Relaxed structures from a DFT study of InGaZnO4 (R3m) with Zr on 11.1% of the Zn sites (1.4×10²¹ cm⁻³); crystal with Ga and Zn in separate layers, periodic array of neutral dopants, at the undoped r2SCAN lattice

They can include metastable forms, forms that only their symmetry keeps from distorting, and reference structures, such as a clean host or a free molecule. Many lattices were held, and may come from another functional.

A doped cell (9 Ga, 9 In, 36 O, 8 Zn and 1 Zr atoms), relaxed in r2SCAN on the undoped crystal's lattice:
63
Lattice="-4.966 8.6013 0 9.932 0 0 4.966 -0.9557 -8.5883" pbc="T T T"
Zn 9.932 1.901 -8.586
Zr 4.966 4.79 -8.568
O 3.297 3.813 -8.098
O 6.635 3.814 -8.099
O 4.966 6.718 -8.09
O 4.965 0.961 -8.049
O 8.287 0.956 -8.03
O 11.578 0.957 -8.03
O 9.932 3.809 -8.032
O 1.659 6.695 -8.035
O 8.273 6.694 -8.035
O 4.966 4.784 -6.245
Ga 4.966 0.969 -6.075
Ga 8.281 0.957 -6.05
O 3.303 1.929 -6.134
O 6.628 1.929 -6.135
O 9.932 1.911 -6.076
Ga 9.932 3.815 -6.058
O 1.672 4.765 -6.11
O 8.259 4.764 -6.11
Ga 1.659 6.692 -6.064
Ga 8.273 6.692 -6.064
O 3.328 7.638 -6.104
O 6.604 7.639 -6.104
O 0 7.652 -6.073
Ga 11.583 0.957 -6.05
Ga 3.292 3.804 -5.984
Ga 6.64 3.804 -5.983
Ga 4.966 6.721 -5.958
O 1.67 0.953 -4.108
O 4.966 1 -4.135
O 8.261 0.953 -4.107
O 0 3.846 -4.111
O 3.366 3.83 -4.092
O 6.567 3.829 -4.092
O 4.966 6.649 -4.064
O -1.659 6.676 -4.115
O 1.659 6.677 -4.115
In 1.685 4.763 -3.089
In 8.247 4.763 -3.09
In 0 7.684 -3.139
In 3.314 1.905 -3.012
In 6.618 1.906 -3.01
In 9.932 1.908 -3.045
In 3.306 7.65 -3.012
In 6.626 7.65 -3.011
In 4.966 4.777 -2.921
O 3.339 -0.021 -1.983
O 6.594 -0.021 -1.983
O 9.932 0.003 -1.973
O 1.65 2.885 -1.987
O 8.282 2.885 -1.986
O 0 5.745 -1.97
O 3.274 5.737 -1.956
O 6.658 5.737 -1.955
O 4.966 2.848 -1.949
Zn 9.932 0.003 -0.013
Zn 3.257 0.054 -0.034
Zn 6.675 0.054 -0.034
Zn 1.676 2.788 -0.034
Zn 8.256 2.788 -0.035
Zn 3.382 5.761 -0.009
Zn 6.55 5.761 -0.008
